Relaxed structures: PbSnSSe

Biaxial strain was applied to PbSnSSe in the (0001) plane. Positive strain is tensile. The atoms and the rest of the lattice relaxed, so that the only stress is the imposed one.

PbSnSSe (R3m), -2% biaxial strain in the (0001) plane, relaxed in PBEsol (GPAW):
{"group": "R3m", "cell": {"a": 4.098, "c": 20.938}, "sites": [["Pb", "3a", 0, 0, 0.2469], ["S", "3a", 0, 0, 0.4968], ["Se", "3a", 0, 0, 0.0029], ["Sn", "3a", 0, 0, 0.7534]]}

PbSnSSe (R3m), -1% biaxial strain in the (0001) plane, relaxed in PBEsol (GPAW):
{"group": "R3m", "cell": {"a": 4.14, "c": 20.707}, "sites": [["Pb", "3a", 0, 0, 0.7532], ["S", "3a", 0, 0, 0.5031], ["Se", "3a", 0, 0, 0.9972], ["Sn", "3a", 0, 0, 0.2465]]}

PbSnSSe (R3m), +1% biaxial strain in the (0001) plane, relaxed in PBEsol (GPAW):
{"group": "R3m", "cell": {"a": 4.224, "c": 20.262}, "sites": [["Pb", "3a", 0, 0, 0.7534], ["S", "3a", 0, 0, 0.503], ["Se", "3a", 0, 0, 0.9973], ["Sn", "3a", 0, 0, 0.2464]]}

PbSnSSe (R3m), +2% biaxial strain in the (0001) plane, relaxed in PBEsol (GPAW):
{"group": "R3m", "cell": {"a": 4.265, "c": 20.037}, "sites": [["Pb", "3a", 0, 0, 0.2465], ["S", "3a", 0, 0, 0.4971], ["Se", "3a", 0, 0, 0.0027], ["Sn", "3a", 0, 0, 0.7536]]}

PbSnSSe (R3m), +2% biaxial strain in the (0001) plane, other dimensions held, relaxed in PBEsol (GPAW):
{"group": "R3m", "cell": {"a": 4.265, "c": 20.484}, "sites": [["Pb", "3a", 0, 0, 0.2466], ["S", "3a", 0, 0, 0.4973], ["Se", "3a", 0, 0, 0.0027], ["Sn", "3a", 0, 0, 0.7534]]}
